Tetragonal Ba3Zr2SnO9 from first principles

Ba3Zr2SnO9 was derived from Ba3Ti2SnO9 (Pmm2; itself made from BaTiO3 by substitution) by replacing Ti by Zr.

PBE: plane-wave DFT (VASP), gave the structure
HSE06: hybrid DFT (VASP), at the PBE geometry
MACE-MPA-0+D3(BJ): machine-learned potential, relaxed for itself

Computing times, on virtual CPUs of a shared server
Method | k-points | One run
PBE (VASP) | 6×2×6 | 3.1 min on 6 CPUs
r2SCAN (VASP) | 6×2×6 | 7.5 min on 12 CPUs
HSE06 (VASP) | 3×1×3 | 7.7 min on 6 CPUs
MACE-MPA-0+D3(BJ) | n/a | 1.2 s on 1 CPU
One run is the wall time to compute the 15-atom cell from scratch, at fixed geometry with those k-points, plus any analysis of its bands, orbitals and charges, which differs between methods.

The HSE06 k-mesh misses a band edge, which was reached by a step of 0.28 eV along the PBE bands.

Property | Method and value
Band gap (eV) | PBE gives 2.32, HSE06 gives 3.75
Formation energy (eV/atom) | PBE gives −2.929, MACE-MPA-0+D3(BJ) gives −3.132
Volume per atom (Å³) | PBE gives 15.03, MACE-MPA-0+D3(BJ) gives 14.93
Bulk modulus (GPa) | MACE-MPA-0+D3(BJ) gives 149
Harmonic-mean electron mass (m_e) | PBE gives 0.431

In PBE the gap is indirect; the valence edge is mainly O p; the conduction edge is mainly Sn s and O p.

At 0 K, MACE-MPA-0+D3(BJ) finds it unstable, with imaginary vibration in a supercell of 60 atoms (down to 42i cm⁻¹).

The crystal is tetragonal (P4/mmm). Its primitive cell in extended XYZ format, in Å:
15
Lattice="4.2287 0 0 0 0 -12.6089 0 4.2288 0" pbc="T T T"
O 2.114 3.924 -10.504
O 0 3.924 0
O 0 1.81 -10.504
O 2.114 3.924 -2.105
O 0 3.924 -4.229
O 0 1.81 -2.105
O 2.114 3.925 -6.304
O 0 3.924 -8.38
O 0 1.81 -6.304
Zr 0 3.924 -10.498
Zr 0 3.924 -2.111
Sn 0 3.924 -6.304
Ba 2.114 1.81 0
Ba 2.114 1.81 -4.24
Ba 2.114 1.81 -8.369